NbMoIrAl (F-43m)

This crystal was modelled from NbMoRuAl (F-43m; itself made from NbRu2Al by substitution) by replacing Ru by Ir.

The geometry is from PBEsol (420 eV cutoff) under symmetry constraints. Values from the machine-learned potential PET-OMat-S follow a separate relaxation.

Computing times, on virtual CPUs of a shared Intel Xeon (Granite Rapids) server
Method | k-points | One run
PBEsol | 11×11×11 | 28 s on 1 CPU
r2SCAN | 11×11×11 | 21 s on 1 CPU
PET-OMat-S | n/a | under 1 s on 1 CPU
One run is the wall time to compute the 4-atom cell from scratch, at fixed geometry with those k-points, plus any analysis of its bands, orbitals and charges, which differs between methods.

The plasma energy is the unscreened one, from the bands' slopes on the Fermi surface, which was sampled on a fine grid of its own, and not on the k-mesh. It is not the plasmon's energy, which is shifted by transitions between bands. Among metals that have been measured, Drude fits to optical data mostly come within 10% of such values for simple and noble metals. They are up to about 40% lower for transition metals and their compounds, and lower still for strongly correlated ones. Spin-orbit coupling can matter with Ir: in tests on metals with 5d elements, it lowered the plasma energy by 5% typically and 17% at most. The resistivity is only the part that phonons cause in a perfect, ordered crystal, by the Boltzmann equation with harmonic phonons and no thermal expansion. In tests, half of 39 compounds measured 1.2 to 2 times PBEsol's, in part from their defects. A third measured more, carbides often several times as much, and a few somewhat less. Spin-orbit coupling is left out, and can matter with Ir: in tests with Ta, W, Re, Ir and Pt, leaving it out put the resistivity 4 to 36% low.

Method | Formation energy (eV/atom) | Volume per atom (Å³) | Resistivity from phonons at 300 K (mean over directions), in μΩ cm | Drude plasma energy (mean over directions), in eV
PBEsol | −0.382 | 15.13 | 29.1 | 4.24
PET-OMat-S | −0.373 | 15.67 | n/a | n/a

It has no band gap in PBEsol, and the states at the Fermi level are mainly Mo d and Ir d.

At 0 K, PBEsol finds no imaginary vibration in a supercell of 108 atoms.

data_NbMoIrAl
_symmetry_space_group_name_H-M 'F-43m'
_symmetry_Int_Tables_number 216
_cell_length_a 6.232
_cell_length_b 6.232
_cell_length_c 6.232
_cell_angle_alpha 90
_cell_angle_beta 90
_cell_angle_gamma 90
loop_
_atom_site_label
_atom_site_fract_x
_atom_site_fract_y
_atom_site_fract_z
Al1 0 0 0
Nb1 0 0 0.5
Mo1 0.25 0.25 0.75
Ir1 0.25 0.25 0.25